Relaxed structures: BaSrHf2O6

Biaxial strain was applied to BaSrHf2O6 in the (001) plane. Positive strain is tensile. The atoms and the rest of the lattice relaxed, so that the only stress is the imposed one.

BaSrHf2O6 (Fm-3m), unstable to distortion according to a learned potential, relaxed in PBEsol (Quantum ESPRESSO):
{"group": "Fm-3m", "cell": {"a": 8.269}, "sites": [["Ba", "4b", 0, 0, 0.5], ["Hf", "8c", 0.25, 0.25, 0.25], ["O", "24d", 0, 0.25, 0.25], ["Sr", "4a", 0, 0, 0]]}

BaSrHf2O6 (Fm-3m), -3% biaxial strain in the (001) plane, relaxed in PBEsol (Quantum ESPRESSO):
{"group": "I4/mmm", "cell": {"a": 5.672, "c": 8.392}, "sites": [["Ba", "2b", 0, 0, 0.5], ["Hf", "4d", 0, 0.5, 0.25], ["O", "4c", 0, 0.5, 0], ["O", "8f", 0.25, 0.25, 0.25], ["Sr", "2a", 0, 0, 0]]}

BaSrHf2O6 (Fm-3m), -1.5% biaxial strain in the (001) plane, relaxed in PBEsol (Quantum ESPRESSO):
{"group": "I4/mmm", "cell": {"a": 5.759, "c": 8.328}, "sites": [["Ba", "2b", 0, 0, 0.5], ["Hf", "4d", 0, 0.5, 0.25], ["O", "4c", 0, 0.5, 0], ["O", "8f", 0.25, 0.25, 0.25], ["Sr", "2a", 0, 0, 0]]}

BaSrHf2O6 (Fm-3m), +1.5% biaxial strain in the (001) plane, relaxed in PBEsol (Quantum ESPRESSO):
{"group": "I4/mmm", "cell": {"a": 5.935, "c": 8.216}, "sites": [["Ba", "2b", 0, 0, 0.5], ["Hf", "4d", 0, 0.5, 0.25], ["O", "4c", 0, 0.5, 0], ["O", "8f", 0.25, 0.25, 0.25], ["Sr", "2a", 0, 0, 0]]}

BaSrHf2O6 (Fm-3m), +3% biaxial strain in the (001) plane, relaxed in PBEsol (Quantum ESPRESSO):
{"group": "I4/mmm", "cell": {"a": 6.023, "c": 8.168}, "sites": [["Ba", "2b", 0, 0, 0.5], ["Hf", "4d", 0, 0.5, 0.25], ["O", "4c", 0, 0.5, 0], ["O", "8f", 0.25, 0.25, 0.25], ["Sr", "2a", 0, 0, 0]]}

BaSrHf2O6 (Fm-3m), +3% biaxial strain in the (001) plane, other dimensions held, relaxed in PBEsol (Quantum ESPRESSO):
{"group": "I4/mmm", "cell": {"a": 6.023, "c": 8.269}, "sites": [["Ba", "2b", 0, 0, 0.5], ["Hf", "4d", 0, 0.5, 0.25], ["O", "4c", 0, 0.5, 0], ["O", "8f", 0.25, 0.25, 0.25], ["Sr", "2a", 0, 0, 0]]}
